Relaxed structures: Hf4N3

A uniaxial stress strained Hf4N3 along [001]. Positive strain is tensile. The atoms and the rest of the lattice relaxed, so that the only stress is the imposed one.

Hf4N3 (I4/mmm), -1.5% uniaxial strain along [001], relaxed in PBEsol (Quantum ESPRESSO):
{"group": "I4/mmm", "cell": {"a": 4.502, "c": 8.896}, "sites": [["Hf", "4c", 0, 0.5, 0], ["Hf", "4e", 0, 0, 0.2591], ["N", "2b", 0, 0, 0.5], ["N", "4d", 0, 0.5, 0.25]]}

Hf4N3 (I4/mmm), -0.75% uniaxial strain along [001], relaxed in PBEsol (Quantum ESPRESSO):
{"group": "I4/mmm", "cell": {"a": 4.494, "c": 8.964}, "sites": [["Hf", "4c", 0, 0.5, 0], ["Hf", "4e", 0, 0, 0.26], ["N", "2b", 0, 0, 0.5], ["N", "4d", 0, 0.5, 0.25]]}

Hf4N3 (I4/mmm), +0.75% uniaxial strain along [001], relaxed in PBEsol (Quantum ESPRESSO):
{"group": "I4/mmm", "cell": {"a": 4.479, "c": 9.099}, "sites": [["Hf", "4c", 0, 0.5, 0], ["Hf", "4e", 0, 0, 0.2616], ["N", "2b", 0, 0, 0.5], ["N", "4d", 0, 0.5, 0.25]]}

Hf4N3 (I4/mmm), +1.5% uniaxial strain along [001], relaxed in PBEsol (Quantum ESPRESSO):
{"group": "I4/mmm", "cell": {"a": 4.472, "c": 9.167}, "sites": [["Hf", "4c", 0, 0.5, 0], ["Hf", "4e", 0, 0, 0.2623], ["N", "2b", 0, 0, 0.5], ["N", "4d", 0, 0.5, 0.25]]}

Hf4N3 (I4/mmm), +1.5% uniaxial strain along [001], other dimensions held, relaxed in PBEsol (Quantum ESPRESSO):
{"group": "I4/mmm", "cell": {"a": 4.487, "c": 9.167}, "sites": [["Hf", "4c", 0, 0.5, 0], ["Hf", "4e", 0, 0, 0.2624], ["N", "2b", 0, 0, 0.5], ["N", "4d", 0, 0.5, 0.25]]}
